Relaxed structures: Sc2Si3

In Sc2Si3, every Sc atom was replaced by Ti, Y or Zr. Each began in the structure of Sc2Si3, and the atoms and the lattice relaxed within its symmetry.

Ti2Si3 (Fdd2), relaxed in PBEsol:
{"group": "Fdd2", "cell": {"a": 8.485, "b": 12.554, "c": 5.215}, "sites": [["Si", "8a", 0, 0, 0.1159], ["Si", "16b", 0.0646, 0.1129, 0.5163], ["Ti", "16b", 0.0634, 0.1975, 0.0038]]}

Y2Si3 (Fdd2), relaxed in PBEsol:
{"group": "Fdd2", "cell": {"a": 9.418, "b": 14.401, "c": 5.558}, "sites": [["Si", "8a", 0, 0, 0.1715], ["Si", "16b", 0.0758, 0.1217, 0.4965], ["Y", "16b", 0.0767, 0.1996, 0.9958]]}

Zr2Si3 (Fdd2), relaxed in PBEsol:
{"group": "Fdd2", "cell": {"a": 8.941, "b": 13.26, "c": 5.458}, "sites": [["Si", "8a", 0, 0, 0.1361], ["Si", "16b", 0.0699, 0.1162, 0.508], ["Zr", "16b", 0.0704, 0.1993, 0.002]]}

Y2Si3 (Fdd2), held on the lattice of Sc2Si3, relaxed in r2SCAN:
{"group": "Fdd2", "cell": {"a": 9.017, "b": 13.714, "c": 5.338}, "sites": [["Si", "8a", 0, 0, 0.1749], ["Si", "16b", 0.0748, 0.1215, 0.4959], ["Y", "16b", 0.0772, 0.1991, 0.9946]]}

Y2Si3 (Fdd2), held on the lattice of Sc2Si3, relaxed in PBEsol:
{"group": "Fdd2", "cell": {"a": 8.968, "b": 13.533, "c": 5.319}, "sites": [["Si", "8a", 0, 0, 0.1688], ["Si", "16b", 0.0739, 0.1207, 0.4981], ["Y", "16b", 0.0761, 0.1986, 0.9956]]}
